Relaxed structures from a DFT study of P on As's site in AlAs (F-43m)

They can include metastable forms and reference structures, such as a clean host or a free molecule. Learned potentials proposed many of the starting structures, and made any amorphous part.

A periodic cell (Al27As26P), relaxed in r2SCAN:
54
Lattice="-8.5181 0 8.5181 0 8.5181 8.5181 -8.5181 8.5181 0" pbc="T T T"
Al -5.677 2.841 2.836
Al -8.519 5.681 2.841
Al -11.352 8.519 2.838
As -9.928 9.942 4.249
As -4.258 4.261 4.256
As -7.096 7.107 4.25
Al -8.517 2.841 5.681
Al -2.837 2.845 5.677
Al -11.356 5.681 5.678
Al -5.676 5.68 5.677
Al -14.194 8.519 5.679
Al -8.518 8.519 5.675
As -7.093 4.252 7.105
As -9.936 7.1 7.097
As -4.256 7.099 7.098
As -12.783 9.943 7.104
As -7.096 9.938 7.096
As -9.933 12.78 7.099
Al -11.351 2.841 8.517
Al -14.192 5.682 8.517
Al -8.516 5.679 8.515
Al -2.837 5.679 8.517
Al -11.356 8.52 8.515
Al -5.676 8.52 8.517
Al -14.228 11.325 8.549
Al -8.514 11.358 8.519
Al -16.996 8.554 8.555
As -9.925 4.253 9.94
As -12.782 7.11 9.939
As -7.095 7.099 9.935
P -15.612 9.94 9.938
As -9.936 9.94 9.938
As -4.255 9.939 9.936
As -12.784 12.768 9.934
As -7.097 12.782 9.937
As -9.926 15.626 9.934
Al -14.23 8.552 11.323
Al -17 11.325 11.325
Al -11.354 5.682 11.358
Al -8.513 8.52 11.356
Al -11.358 11.359 11.359
Al -14.193 14.197 11.357
As -9.933 7.101 12.777
As -12.784 9.935 12.768
As -7.096 9.941 12.777
As -15.615 12.769 12.767
As -9.936 12.777 12.778
As -12.774 15.619 12.775
Al -11.355 8.519 14.197
Al -14.193 11.359 14.195
Al -17.032 14.198 14.196
As -9.925 9.934 15.625
As -12.773 12.778 15.616
As -15.615 15.627 15.626

A periodic cell (Al64As63P), relaxed in r2SCAN:
128
Lattice="-11.3574 0 11.3574 0 11.3574 11.3574 -11.3574 11.3574 0" pbc="T T T"
Al -2.839 2.839 0
Al -5.678 5.678 0.001
Al -8.518 8.518 0
Al -2.839 0 2.841
Al -5.68 2.839 2.839
Al -8.519 5.677 2.839
Al -2.832 5.671 2.839
Al -11.357 8.518 2.84
Al -5.686 8.525 2.839
As -9.938 9.952 4.245
As -12.762 12.777 4.245
As -4.259 4.259 4.258
As -7.1 7.1 4.258
Al -5.678 0.001 5.679
Al -8.519 2.838 5.678
Al -2.831 2.838 5.67
Al -11.358 5.678 5.68
Al -5.679 5.679 5.678
Al 0 5.671 5.673
Al -14.197 8.517 5.679
Al -8.52 8.525 5.671
Al -2.839 8.517 5.679
Al -11.357 11.357 5.678
Al -5.686 11.356 5.672
Al -8.518 14.196 5.678
As -7.099 4.259 7.098
As -9.934 7.099 7.099
As -4.259 7.099 7.098
As -12.778 9.939 7.098
As -7.1 9.939 7.099
As -15.617 12.783 7.098
As -9.938 12.778 7.099
As -12.777 15.615 7.098
Al -11.357 2.839 8.519
Al -5.687 2.838 8.526
Al -14.197 5.679 8.518
Al -8.519 5.67 8.526
Al -2.839 5.678 8.518
Al -17.037 8.518 8.519
Al -11.358 8.517 8.518
Al -5.679 8.517 8.519
Al 0 8.525 8.526
Al -19.874 11.357 8.519
Al -14.198 11.358 8.518
Al -8.519 11.357 8.519
Al -2.831 11.357 8.527
Al -11.357 14.196 8.519
Al -5.678 14.195 8.518
Al -8.518 17.036 8.518
As -12.777 7.098 9.938
As -7.1 7.098 9.939
As -15.618 9.939 9.938
As -9.939 9.938 9.938
As -4.259 9.939 9.939
As -12.778 12.777 9.938
As -7.099 12.778 9.937
As -15.616 15.616 9.938
As -9.937 15.617 9.938
As -12.776 18.456 9.939
As -9.938 4.246 9.952
As -18.47 12.778 9.952
Al -11.357 5.677 11.358
Al -5.686 5.671 11.357
Al -14.197 8.517 11.358
Al -8.519 8.518 11.358
Al -2.832 8.525 11.358
Al -22.681 11.389 11.391
Al -17.038 11.357 11.358
Al -11.358 11.357 11.358
Al -5.679 11.357 11.358
Al -19.912 14.16 11.395
Al -14.196 14.196 11.358
Al -8.518 14.196 11.358
Al -11.357 17.035 11.358
As -12.764 4.246 12.776
As -15.616 7.099 12.781
As -9.937 7.099 12.777
As -12.778 9.938 12.776
As -7.098 9.938 12.778
As -18.47 9.951 12.777
P -21.299 12.775 12.775
As -15.617 12.778 12.777
As -9.938 12.778 12.777
As -4.26 12.778 12.777
As -18.468 15.604 12.777
As -12.778 15.617 12.778
As -7.099 15.617 12.777
As -15.616 18.456 12.773
As -9.938 18.456 12.777
As -12.765 21.309 12.78
Al -11.357 8.518 14.196
Al -5.679 8.517 14.196
Al -19.912 11.394 14.16
Al -14.196 11.357 14.196
Al -8.518 11.357 14.197
Al -22.679 14.162 14.161
Al -17.038 14.195 14.197
Al -11.358 14.196 14.197
Al -19.876 17.033 14.197
Al -14.198 17.035 14.197
As -12.776 7.099 15.615
As -15.616 9.939 15.616
As -9.937 9.938 15.617
As -18.469 12.777 15.605
As -12.778 12.778 15.617
As -7.099 12.777 15.617
As -21.295 15.605 15.605
As -15.618 15.615 15.616
As -9.939 15.617 15.617
As -18.457 18.455 15.616
As -12.777 18.456 15.616
As -15.617 21.295 15.617
Al -8.518 8.517 17.036
Al -11.357 11.357 17.035
Al -14.198 14.195 17.037
Al -17.037 17.035 17.036
As -12.776 9.94 18.456
As -15.616 12.773 18.457
As -9.937 12.777 18.456
As -18.456 15.616 18.456
As -12.778 15.616 18.457
As -21.298 18.457 18.457
As -15.618 18.456 18.456
As -18.456 21.296 18.456
As -12.764 12.779 21.308
As -15.616 15.617 21.295
As -18.456 18.457 21.296
As -21.293 21.308 21.307

A periodic cell (Al27As26P), relaxed in HSE06:
54
Lattice="-8.5181 0 8.5181 0 8.5181 8.5181 -8.5181 8.5181 0" pbc="T T T"
Al -5.677 2.841 2.836
Al -8.519 5.681 2.841
Al -11.352 8.519 2.838
As -9.928 9.942 4.249
As -4.258 4.261 4.256
As -7.096 7.107 4.25
Al -8.517 2.841 5.681
Al -2.837 2.845 5.677
Al -11.356 5.681 5.678
Al -5.676 5.68 5.677
Al -14.194 8.519 5.679
Al -8.518 8.519 5.675
As -7.093 4.252 7.105
As -9.936 7.1 7.097
As -4.256 7.099 7.098
As -12.783 9.943 7.104
As -7.096 9.938 7.096
As -9.933 12.78 7.099
Al -11.351 2.841 8.517
Al -14.192 5.682 8.517
Al -8.516 5.679 8.515
Al -2.837 5.679 8.517
Al -11.356 8.52 8.515
Al -5.676 8.52 8.517
Al -14.228 11.325 8.549
Al -8.514 11.358 8.519
Al -16.996 8.554 8.555
As -9.925 4.253 9.94
As -12.782 7.11 9.939
As -7.095 7.099 9.935
P -15.612 9.94 9.938
As -9.936 9.94 9.938
As -4.255 9.939 9.936
As -12.784 12.768 9.934
As -7.097 12.782 9.937
As -9.926 15.626 9.934
Al -14.23 8.552 11.323
Al -17 11.325 11.325
Al -11.354 5.682 11.358
Al -8.513 8.52 11.356
Al -11.358 11.359 11.359
Al -14.193 14.197 11.357
As -9.933 7.101 12.777
As -12.784 9.935 12.768
As -7.096 9.941 12.777
As -15.615 12.769 12.767
As -9.936 12.777 12.778
As -12.774 15.619 12.775
Al -11.355 8.519 14.197
Al -14.193 11.359 14.195
Al -17.032 14.198 14.196
As -9.925 9.934 15.625
As -12.773 12.778 15.616
As -15.615 15.627 15.626

A periodic cell (Al27As26P), relaxed in DD-RSH-CAM:
54
Lattice="-8.5181 0 8.5181 0 8.5181 8.5181 -8.5181 8.5181 0" pbc="T T T"
Al -5.677 2.841 2.836
Al -8.519 5.681 2.841
Al -11.352 8.519 2.838
As -9.928 9.942 4.249
As -4.258 4.261 4.256
As -7.096 7.107 4.25
Al -8.517 2.841 5.681
Al -2.837 2.845 5.677
Al -11.356 5.681 5.678
Al -5.676 5.68 5.677
Al -14.194 8.519 5.679
Al -8.518 8.519 5.675
As -7.093 4.252 7.105
As -9.936 7.1 7.097
As -4.256 7.099 7.098
As -12.783 9.943 7.104
As -7.096 9.938 7.096
As -9.933 12.78 7.099
Al -11.351 2.841 8.517
Al -14.192 5.682 8.517
Al -8.516 5.679 8.515
Al -2.837 5.679 8.517
Al -11.356 8.52 8.515
Al -5.676 8.52 8.517
Al -14.228 11.325 8.549
Al -8.514 11.358 8.519
Al -16.996 8.554 8.555
As -9.925 4.253 9.94
As -12.782 7.11 9.939
As -7.095 7.099 9.935
P -15.612 9.94 9.938
As -9.936 9.94 9.938
As -4.255 9.939 9.936
As -12.784 12.768 9.934
As -7.097 12.782 9.937
As -9.926 15.626 9.934
Al -14.23 8.552 11.323
Al -17 11.325 11.325
Al -11.354 5.682 11.358
Al -8.513 8.52 11.356
Al -11.358 11.359 11.359
Al -14.193 14.197 11.357
As -9.933 7.101 12.777
As -12.784 9.935 12.768
As -7.096 9.941 12.777
As -15.615 12.769 12.767
As -9.936 12.777 12.778
As -12.774 15.619 12.775
Al -11.355 8.519 14.197
Al -14.193 11.359 14.195
Al -17.032 14.198 14.196
As -9.925 9.934 15.625
As -12.773 12.778 15.616
As -15.615 15.627 15.626
